Relaxed structures: Cu2GaAlS4

In Cu2GaAlS4, one Al atom in 4 was replaced by Si, Ge or Hg. All runs used one cell of 32 atoms, in which the atoms and the lattice relaxed.

Si substituting for Al in Cu2GaAlS4 (I-4), 1 in 4, relaxed in PBE (VASP):
{"group": "I-4", "cell": {"a": 7.583, "c": 21.261}, "sites": [["Al", "2b", 0, 0, 0.5], ["Al", "2c", 0, 0.5, 0.25], ["Al", "2d", 0, 0.5, 0.75], ["Cu", "4e", 0, 0, 0.2491], ["Cu", "4f", 0, 0.5, 0.0001], ["Cu", "8g", 0.2481, 0.2484, 0.1243], ["Ga", "8g", 0.2461, 0.2484, 0.374], ["S", "8g", 0.0001, 0.2466, 0.5618], ["S", "8g", 0.001, 0.2536, 0.8122], ["S", "8g", 0.0012, 0.7502, 0.0618], ["S", "8g", 0.0042, 0.7483, 0.3109], ["Si", "2a", 0, 0, 0]]}

Ge substituting for Al in Cu2GaAlS4 (I-4), 1 in 4, spin-polarized, relaxed in PBE (VASP):
{"group": "I-4", "cell": {"a": 7.603, "c": 21.326}, "sites": [["Al", "2b", 0, 0, 0.5], ["Al", "2c", 0, 0.5, 0.25], ["Al", "2d", 0, 0.5, 0.75], ["Cu", "4e", 0, 0, 0.247], ["Cu", "4f", 0, 0.5, 0.5003], ["Cu", "8g", 0.249, 0.7502, 0.3741], ["Ga", "8g", 0.2442, 0.2481, 0.3736], ["Ge", "2a", 0, 0, 0], ["S", "8g", 0.0004, 0.754, 0.5621], ["S", "8g", 0.0005, 0.2629, 0.0657], ["S", "8g", 0.0019, 0.2552, 0.8126], ["S", "8g", 0.0023, 0.7507, 0.3094]]}

Hg substituting for Al in Cu2GaAlS4 (I-4), 1 in 4, spin-polarized, relaxed in PBE (VASP):
{"group": "I-4", "cell": {"a": 7.594, "c": 21.521}, "sites": [["Al", "2b", 0, 0, 0.5], ["Al", "2c", 0, 0.5, 0.25], ["Al", "2d", 0, 0.5, 0.75], ["Cu", "4e", 0, 0, 0.245], ["Cu", "4f", 0, 0.5, 0.0018], ["Cu", "8g", 0.2447, 0.7547, 0.3719], ["Ga", "8g", 0.2435, 0.2501, 0.3739], ["Hg", "2a", 0, 0, 0], ["S", "8g", 0.0006, 0.2463, 0.3078], ["S", "8g", 0.0008, 0.7529, 0.5617], ["S", "8g", 0.0012, 0.2566, 0.8131], ["S", "8g", 0.0042, 0.2686, 0.0694]]}
